Crystal record: MnGe7SeTe7 (Cm)

This crystal was derived from SnGe7SeTe7 (Cm; itself made from GeTe by substitution) by replacing Sn by Mn.

Method
VASP relaxed the cell in r2SCAN, with PBE PAW potentials (Mn_pv, Ge_d, Se, Te), a 500 eV cutoff, Gaussian smearing of 0.02 eV. That geometry also served for the hybrid HSE06 (VASP). A copy was also relaxed with PBEsol (VASP).

Computing times, on virtual CPUs of a shared AMD EPYC server
Method | k-points | One run
r2SCAN (VASP) | 6×6×2 | not given
r2SCAN (GPAW) | 6×6×2 | 18 min on 8 CPUs
PBEsol (VASP) | 6×6×2 | not given
PBEsol0 (VASP) | 3×3×1 | not given
HSE06 (VASP) | 3×3×1 | not given
One run is the wall time to compute the 16-atom cell from scratch, at fixed geometry with those k-points, plus any analysis of its bands, orbitals and charges, which differs between methods.

Spin-orbit coupling is left out of the properties listed below, though the crystal holds Te. The formation energy's elemental references include antiferromagnetic fcc Mn. The spins were started parallel, and another order may lie lower.

Structure
The crystal is monoclinic (Cm). Its primitive cell in extended XYZ format, in Å:
16
Lattice="7.2874 -2.0842 0.1237 7.2874 2.0842 0.1237 -2.3966 0 14.1299" pbc="T T T"
Ge 11.922 0 14.321
Ge 10.376 0 2.016
Ge 6.515 0 3.562
Ge 2.593 0 5.16
Ge 9.349 0 8.943
Ge 5.315 0 10.67
Ge 1.299 0 12.42
Se 1.646 0 2.783
Mn -1.199 0 7.088
Te 12.238 0 4.711
Te 8.174 0 6.378
Te 4.396 0 8.077
Te 0.344 0 9.711
Te 10.936 0 11.736
Te 6.956 0 13.498
Te 5.366 0 1.006

Stability
At 0 K, the machine-learned potential PET-OMat-S finds no imaginary vibration in a supercell of 64 atoms.

Properties
Method | Band gap (eV) | Formation energy (eV/atom) | Spin moment per atom (μB) | Volume per atom (Å³)
r2SCAN | 0.49 | −0.096 | 0.31 | 26.90
HSE06 | 0.77 | n/a | 0.31 | n/a
PBEsol | 0.22 | −0.087 | 0.31 | 25.02

In r2SCAN the valence edge is mainly Te p and Ge s. The hybrid PBEsol0 in the program VASP disagrees on the band gap, giving 1.31 eV.